Relaxed structures: MgZn3S4

One point defect at a time was put into MgZn3S4: Mg vacancy; S vacancy (site 1 of 4); Zn vacancy (site 1 of 3). The perfect cell has 32 atoms. Its lattice was held, and the atoms relaxed.

A neutral Mg vacancy in MgZn3S4 (P3m1), 32-atom cell, spin-polarized, relaxed in PBEsol (VASP):
{"group": "P3m1", "cell": {"a": 7.665, "c": 12.601}, "sites": [["Mg", "3d", 0.5011, 0.0021, 0.748], ["S", "1a", 0, 0, 0.4342], ["S", "1a", 0, 0, 0.9402], ["S", "1b", "1/3", "2/3", 0.1898], ["S", "1b", "1/3", "2/3", 0.6778], ["S", "3d", 0.3154, 0.1577, 0.6811], ["S", "3d", 0.3331, 0.1666, 0.1897], ["S", "3d", 0.5007, 0.0014, 0.945], ["S", "3d", 0.5008, 0.0016, 0.4354], ["Zn", "1a", 0, 0, 0.2502], ["Zn", "1b", "1/3", "2/3", 0.003], ["Zn", "1b", "1/3", "2/3", 0.495], ["Zn", "3d", 0.3249, 0.1625, 0.0027], ["Zn", "3d", 0.3316, 0.1658, 0.5008], ["Zn", "3d", 0.5002, 0.0005, 0.2504]]}

A neutral S vacancy (site 1 of 4) in MgZn3S4 (P3m1), 32-atom cell, relaxed in PBEsol (VASP):
31
Lattice="0 6.6382 3.8326 0 -6.6382 3.8326 12.6009 0 0" pbc="T T T"
Mg 9.543 0.016 0.029
S 12.033 0.127 0.221
Zn 6.204 1.1 1.908
S 8.52 1.102 1.911
S 5.311 3.254 1.901
Mg 9.495 3.299 1.92
Zn 3.153 -3.261 2.019
Mg 9.377 -3.3 1.952
S 11.843 -3.274 1.997
Zn 2.9 2.983 2.011
S 11.971 3.319 2.001
Zn 0.645 1.242 2.152
Zn 2.9 0.249 3.59
S 5.311 0.018 3.769
Mg 9.495 0.012 3.818
Zn 6.222 4.363 3.777
S 8.555 4.441 3.816
Zn 0.067 -2.172 3.905
S 2.388 -2.169 3.911
Zn 6.133 -2.202 3.852
S 8.483 -2.183 3.886
S 11.971 0.072 3.876
S 2.343 4.37 3.88
Zn 12.599 4.511 3.915
Zn 6.222 1.088 5.668
S 2.343 1.174 5.725
S 5.476 3.31 5.736
S 8.555 1.083 5.756
Zn 12.599 1.134 5.865
Zn 3.27 -0.27 7.2
S 5.486 -0.034 7.607

A neutral Zn vacancy (site 1 of 3) in MgZn3S4 (P3m1), 32-atom cell, spin-polarized, relaxed in PBEsol (VASP):
{"group": "P3m1", "cell": {"a": 7.665, "c": 12.601}, "sites": [["Mg", "1a", 0, 0, 0.7507], ["Mg", "3d", 0.5003, 0.0006, 0.754], ["S", "1a", 0, 0, 0.4342], ["S", "1a", 0, 0, 0.9464], ["S", "1b", "1/3", "2/3", 0.186], ["S", "1b", "1/3", "2/3", 0.6798], ["S", "3d", 0.0011, 0.5005, 0.4336], ["S", "3d", 0.3336, 0.1668, 0.1905], ["S", "3d", 0.3342, 0.1671, 0.6783], ["S", "3d", 0.5009, 0.0019, 0.9478], ["Zn", "1a", 0, 0, 0.2489], ["Zn", "1b", "1/3", "2/3", 0.4966], ["Zn", "3d", 0.0056, 0.5028, 0.2473], ["Zn", "3d", 0.3335, 0.1667, 0.4946], ["Zn", "3d", 0.3379, 0.169, 0.0045]]}
